Relaxed structures: RbTlCdSe2

In RbTlCdSe2, one Se atom in 12 (3-fold site) was replaced by P, Cl or As. All runs used one cell of 30 atoms, in which the atoms and the lattice relaxed.

RbTlCdSe2 (C2/m), relaxed in r2SCAN:
{"group": "C2/m", "cell": {"a": 17.731, "b": 4.445, "c": 9.993, "beta": 119.75}, "sites": [["Cd", "4i", 0.0674, 0, 0.4334], ["Rb", "4i", 0.234, 0, 0.2529], ["Se", "4i", 0.1113, 0, 0.7336], ["Se", "4i", 0.1188, 0.5, 0.3524], ["Tl", "4i", 0.0691, 0.5, 0.8928]]}

RbTlCdSe2 (C2/m), relaxed in HSE06:
{"group": "C2/m", "cell": {"a": 17.972, "b": 4.439, "c": 10.465, "beta": 119.96}, "sites": [["Cd", "4i", 0.0628, 0, 0.4279], ["Rb", "4i", 0.2368, 0, 0.2783], ["Se", "4i", 0.1104, 0.5, 0.344], ["Se", "4i", 0.113, 0, 0.718], ["Tl", "4i", 0.0796, 0.5, 0.8815]]}

RbTlCdSe2 (C2/m), relaxed in HISS:
{"group": "C2/m", "cell": {"a": 17.809, "b": 4.409, "c": 10.251, "beta": 119.35}, "sites": [["Cd", "4i", 0.0653, 0, 0.4311], ["Rb", "4i", 0.2362, 0, 0.269], ["Se", "4i", 0.1104, 0, 0.722], ["Se", "4i", 0.1135, 0.5, 0.3472], ["Tl", "4i", 0.0736, 0.5, 0.8844]]}

P substituting for Se (3-fold site) in RbTlCdSe2 (C2/m), 1 in 12, spin-polarized, relaxed in r2SCAN:
30
Lattice="-5.031 0 8.4979 8.8824 -6.6759 0.1136 8.8824 6.6759 0.1136" pbc="T T T"
Tl 7.117 -4.425 0.989
Tl 7.061 0 0.966
Tl 7.117 4.425 0.989
Rb 2.881 0 2.199
Rb 11.788 -2.216 2.288
Rb 11.788 2.216 2.288
Se 5.554 -2.217 2.376
Se 14.473 0 2.433
Se 5.554 2.217 2.376
Se 9.22 -4.44 3.131
Se 9.202 0 3.064
Se 9.22 4.44 3.131
Cd -0.974 0 3.689
Cd 7.883 -2.216 3.808
Cd 7.883 2.216 3.808
Cd 4.777 -2.129 4.972
Cd 13.738 0 5.034
Cd 4.777 2.129 4.972
Se 3.543 -4.451 5.593
Se 3.543 4.451 5.593
P 3.524 0 5.695
Se -1.7 0 6.283
Rb 0.971 -2.233 6.425
Se 7.203 -2.227 6.417
Rb 0.971 2.233 6.425
Se 7.203 2.227 6.417
Rb 9.875 0 6.511
Tl 5.597 0 7.529
Tl 5.609 -4.455 7.739
Tl 5.609 4.455 7.739

P substituting for Se (3-fold site) in RbTlCdSe2 (C2/m), 1 in 12, spin-polarized, relaxed in PBEsol:
30
Lattice="-4.8669 0 8.1601 8.8182 -6.6197 0.2427 8.8182 6.6197 0.2427" pbc="T T T"
Tl 7.153 -4.364 1.009
Tl 7.066 0 0.967
Tl 7.153 4.364 1.009
Rb 2.942 0 2.235
Se 5.572 -2.188 2.363
Rb 11.804 -2.197 2.368
Se 5.572 2.188 2.363
Rb 11.804 2.197 2.368
Se 14.448 0 2.508
Se 9.211 0 3.018
Se 9.235 -4.395 3.136
Se 9.235 4.395 3.136
Cd -0.907 0 3.515
Cd 7.878 -2.192 3.775
Cd 7.878 2.192 3.775
Cd 4.803 -2.084 4.952
Cd 4.803 2.084 4.952
Cd 13.714 0 5.095
Se 3.562 -4.414 5.479
Se 3.562 4.414 5.479
P 3.541 0 5.705
Se -1.626 0 6.09
Rb 1.003 -2.212 6.235
Rb 1.003 2.212 6.235
Se 7.218 -2.208 6.365
Rb 9.846 0 6.444
Se 7.218 2.208 6.365
Tl 5.632 0 7.499
Tl 5.609 -4.42 7.621
Tl 5.609 4.42 7.621

P substituting for Se (3-fold site) in RbTlCdSe2 (C2/m), 1 in 12, spin-polarized, relaxed in HSE06:
30
Lattice="-5.064 0 8.8494 8.9437 -6.6762 0.1201 8.9437 6.6762 0.1201" pbc="T T T"
Tl 7.1 -4.45 1.138
Tl 7.059 0 1.11
Tl 7.1 4.45 1.138
Rb 2.889 0 2.389
Se 5.576 -2.226 2.555
Rb 11.851 -2.218 2.559
Se 5.576 2.226 2.555
Rb 11.851 2.218 2.559
Se 14.541 0 2.667
Se 9.225 0 3.197
Se 9.249 -4.449 3.258
Se 9.249 4.449 3.258
Cd 7.922 -2.222 3.95
Cd -1.003 0 3.855
Cd 7.922 2.222 3.95
Cd 4.831 -2.143 5.157
Cd 4.831 2.143 5.157
Cd 13.847 0 5.278
Se 3.606 -4.448 5.858
P 3.592 0 5.91
Se 3.606 4.448 5.858
Se -1.693 0 6.461
Rb 0.999 -2.228 6.566
Se 7.27 -2.227 6.568
Rb 9.953 0 6.637
Rb 0.999 2.228 6.566
Se 7.27 2.227 6.568
Tl 5.691 0 7.68
Tl 5.719 -4.441 7.971
Tl 5.719 4.441 7.971

P substituting for Se (3-fold site) in RbTlCdSe2 (C2/m), 1 in 12, spin-polarized, relaxed in HISS:
30
Lattice="-5.0326 0 8.7791 8.8733 -6.6283 0.1104 8.8733 6.6283 0.1104" pbc="T T T"
Tl 7.066 -4.418 1.111
Tl 7.019 0 1.083
Tl 7.066 4.418 1.111
Rb 2.856 0 2.3
Se 5.542 -2.209 2.517
Rb 11.75 -2.205 2.483
Se 5.542 2.209 2.517
Rb 11.75 2.205 2.483
Se 14.441 0 2.617
Se 9.18 -4.418 3.234
Se 9.158 0 3.169
Se 9.18 4.418 3.234
Cd -0.986 0 3.843
Cd 7.869 -2.206 3.924
Cd 7.869 2.206 3.924
Cd 4.784 -2.131 5.096
Cd 4.784 2.131 5.096
Cd 13.725 0 5.204
Se 3.569 -4.416 5.795
P 3.541 0 5.824
Se 3.569 4.416 5.795
Se -1.698 0 6.425
Se 7.192 -2.208 6.519
Se 7.192 2.208 6.519
Rb 0.986 -2.218 6.555
Rb 9.876 0 6.617
Rb 0.986 2.218 6.555
Tl 5.61 0 7.632
Tl 5.647 -4.406 7.91
Tl 5.647 4.406 7.91

Cl substituting for Se (3-fold site) in RbTlCdSe2 (C2/m), 1 in 12, relaxed in r2SCAN:
30
Lattice="-5.0049 0 8.593 8.8224 -6.6314 0.1095 8.8224 6.6314 0.1095" pbc="T T T"
Tl 7.25 -4.512 0.972
Tl 7.225 0 0.994
Tl 7.25 4.512 0.972
Rb 2.933 0 2.245
Rb 11.728 -2.245 2.256
Rb 11.728 2.245 2.256
Se 5.596 -2.207 2.373
Se 5.596 2.207 2.373
Se 14.337 0 2.505
Se 9.248 0 3.132
Se 9.221 -4.437 3.214
Se 9.221 4.437 3.214
Cd -0.99 0 3.746
Cd 7.932 -2.2 3.864
Cd 7.932 2.2 3.864
Cd 4.9 -2.498 4.892
Cd 4.9 2.498 4.892
Cd 13.535 0 5.065
Cl 3.504 0 5.504
Se 3.337 -4.43 5.651
Se 3.337 4.43 5.651
Se -1.799 0 6.316
Se 7.045 -2.209 6.445
Se 7.045 2.209 6.445
Rb 0.893 -2.159 6.536
Rb 0.893 2.159 6.536
Rb 9.691 0 6.639
Tl 5.502 0 7.779
Tl 5.305 -4.573 7.924
Tl 5.305 4.573 7.924

Cl substituting for Se (3-fold site) in RbTlCdSe2 (C2/m), 1 in 12, relaxed in PBEsol:
30
Lattice="-4.8764 0 8.3817 8.7553 -6.5621 0.1996 8.7553 6.5621 0.1996" pbc="T T T"
Tl 7.225 -4.451 1.041
Tl 7.245 0 0.997
Tl 7.225 4.451 1.041
Rb 2.965 0 2.166
Se 5.606 -2.175 2.341
Se 5.606 2.175 2.341
Rb 11.713 -2.217 2.384
Rb 11.713 2.217 2.384
Se 14.286 0 2.628
Se 9.24 0 3.138
Se 9.217 -4.398 3.249
Se 9.217 4.398 3.249
Cd -0.939 0 3.696
Cd 7.908 -2.181 3.841
Cd 7.908 2.181 3.841
Cd 4.879 -2.413 4.852
Cd 4.879 2.413 4.852
Cd 13.488 0 5.176
Cl 3.502 0 5.39
Se 3.355 -4.369 5.611
Se 3.355 4.369 5.611
Se -1.741 0 6.257
Rb 0.908 -2.153 6.424
Se 7.025 -2.161 6.403
Rb 0.908 2.153 6.424
Se 7.025 2.161 6.403
Rb 9.646 0 6.587
Tl 5.412 0 7.74
Tl 5.367 -4.396 7.823
Tl 5.367 4.396 7.823

Cl substituting for Se (3-fold site) in RbTlCdSe2 (C2/m), 1 in 12, relaxed in HSE06:
30
Lattice="-4.951 0 8.8131 8.9014 -6.6574 0.2136 8.9014 6.6574 0.2136" pbc="T T T"
Tl 7.29 -4.528 1.157
Tl 7.27 0 1.156
Tl 7.29 4.528 1.157
Rb 3.004 0 2.516
Se 5.668 -2.222 2.601
Rb 11.877 -2.246 2.62
Se 5.668 2.222 2.601
Rb 11.877 2.246 2.62
Se 14.506 0 2.85
Se 9.334 0 3.285
Se 9.309 -4.452 3.378
Se 9.309 4.452 3.378
Cd -0.962 0 3.838
Cd 8.026 -2.202 4.036
Cd 8.026 2.202 4.036
Cd 5.026 -2.543 5.129
Cd 5.026 2.543 5.129
Cd 13.742 0 5.424
Cl 3.587 0 5.768
Se 3.467 -4.456 5.925
Se 3.467 4.456 5.925
Se -1.737 0 6.425
Rb 0.949 -2.18 6.593
Se 7.185 -2.208 6.633
Rb 0.949 2.18 6.593
Se 7.185 2.208 6.633
Rb 9.841 0 6.795
Tl 5.668 0 8.015
Tl 5.465 -4.608 8.195
Tl 5.465 4.608 8.195

As substituting for Se (3-fold site) in RbTlCdSe2 (C2/m), 1 in 12, spin-polarized, relaxed in r2SCAN (doubtful):
30
Lattice="-5.0322 0 8.467 8.9074 -6.7031 0.1252 8.9074 6.7031 0.1252" pbc="T T T"
Tl 7.147 -4.463 0.996
Tl 7.087 0 0.951
Tl 7.147 4.463 0.996
Rb 2.906 0 2.15
Rb 11.836 -2.224 2.313
Rb 11.836 2.224 2.313
Se 5.582 -2.232 2.358
Se 5.582 2.232 2.358
Se 14.527 0 2.465
Se 9.237 0 3.043
Se 9.254 -4.463 3.134
Se 9.254 4.463 3.134
Cd -0.961 0 3.693
Cd 7.917 -2.223 3.779
Cd 7.917 2.223 3.779
Cd 4.808 -2.165 4.96
Cd 4.808 2.165 4.96
Cd 13.789 0 5.062
Se 3.564 -4.479 5.596
Se 3.564 4.479 5.596
As 3.459 0 5.705
Se -1.698 0 6.287
Rb 0.938 -2.286 6.431
Se 7.23 -2.228 6.387
Se 7.23 2.228 6.387
Rb 0.938 2.286 6.431
Rb 9.907 0 6.489
Tl 5.658 0 7.545
Tl 5.639 -4.454 7.73
Tl 5.639 4.454 7.73

As substituting for Se (3-fold site) in RbTlCdSe2 (C2/m), 1 in 12, spin-polarized, relaxed in PBEsol:
30
Lattice="-4.8673 0 8.1178 8.8583 -6.6503 0.2644 8.8583 6.6503 0.2644" pbc="T T T"
Tl 7.179 -4.398 1.014
Tl 7.102 0 0.956
Tl 7.179 4.398 1.014
Rb 2.971 0 2.205
Se 5.607 -2.196 2.355
Rb 11.877 -2.208 2.416
Se 5.607 2.196 2.355
Rb 11.877 2.208 2.416
Se 14.522 0 2.554
Se 9.257 0 2.996
Se 9.279 -4.419 3.128
Se 9.279 4.419 3.128
Cd -0.897 0 3.499
Cd 7.925 -2.201 3.748
Cd 7.925 2.201 3.748
Cd 4.855 -2.12 4.958
Cd 4.855 2.12 4.958
Cd 13.797 0 5.142
Se 3.603 -4.445 5.498
Se 3.603 4.445 5.498
As 3.492 0 5.738
Se -1.613 0 6.078
Rb 0.975 -2.267 6.216
Rb 0.975 2.267 6.216
Se 7.271 -2.209 6.337
Se 7.271 2.209 6.337
Rb 9.9 0 6.42
Tl 5.718 0 7.537
Tl 5.674 -4.424 7.618
Tl 5.674 4.424 7.618

As substituting for Se (3-fold site) in RbTlCdSe2 (C2/m), 1 in 12, spin-polarized, relaxed in HSE06:
30
Lattice="-5.0641 0 8.8157 8.9707 -6.7037 0.1344 8.9707 6.7037 0.1344" pbc="T T T"
Tl 7.129 -4.47 1.14
Tl 7.093 0 1.107
Tl 7.129 4.47 1.14
Rb 2.913 0 2.351
Se 5.606 -2.235 2.552
Rb 11.904 -2.229 2.579
Se 5.606 2.235 2.552
Rb 11.904 2.229 2.579
Se 14.603 0 2.682
Se 9.273 0 3.194
Se 9.284 -4.467 3.254
Se 9.284 4.467 3.254
Cd -0.988 0 3.836
Cd 7.96 -2.227 3.932
Cd 7.96 2.227 3.932
Cd 4.866 -2.184 5.161
Cd 4.866 2.184 5.161
Cd 13.903 0 5.29
Se 3.624 -4.481 5.856
As 3.532 0 5.934
Se 3.624 4.481 5.856
Se -1.689 0 6.442
Rb 0.964 -2.28 6.562
Se 7.299 -2.233 6.551
Rb 9.991 0 6.628
Se 7.299 2.233 6.551
Rb 0.964 2.28 6.562
Tl 5.765 0 7.71
Tl 5.746 -4.461 7.961
Tl 5.746 4.461 7.961

As substituting for Se (3-fold site) in RbTlCdSe2 (C2/m), 1 in 12, spin-polarized, relaxed in HISS:
30
Lattice="-5.0343 0 8.7478 8.8984 -6.6552 0.1219 8.8984 6.6552 0.1219" pbc="T T T"
Tl 7.097 -4.446 1.114
Tl 7.048 0 1.072
Tl 7.097 4.446 1.114
Rb 2.879 0 2.259
Se 5.571 -2.223 2.505
Rb 11.797 -2.213 2.498
Se 5.571 2.223 2.505
Rb 11.797 2.213 2.498
Se 14.499 0 2.635
Se 9.213 -4.437 3.235
Se 9.195 0 3.158
Se 9.213 4.437 3.235
Cd -0.97 0 3.837
Cd 7.903 -2.211 3.903
Cd 7.903 2.211 3.903
Cd 4.812 -2.169 5.087
Cd 4.812 2.169 5.087
Cd 13.778 0 5.218
Se 3.587 -4.447 5.792
As 3.479 0 5.842
Se 3.587 4.447 5.792
Se -1.696 0 6.417
Se 7.218 -2.212 6.497
Se 7.218 2.212 6.497
Rb 0.952 -2.272 6.56
Rb 9.91 0 6.601
Rb 0.952 2.272 6.56
Tl 5.676 0 7.648
Tl 5.67 -4.418 7.899
Tl 5.67 4.418 7.899
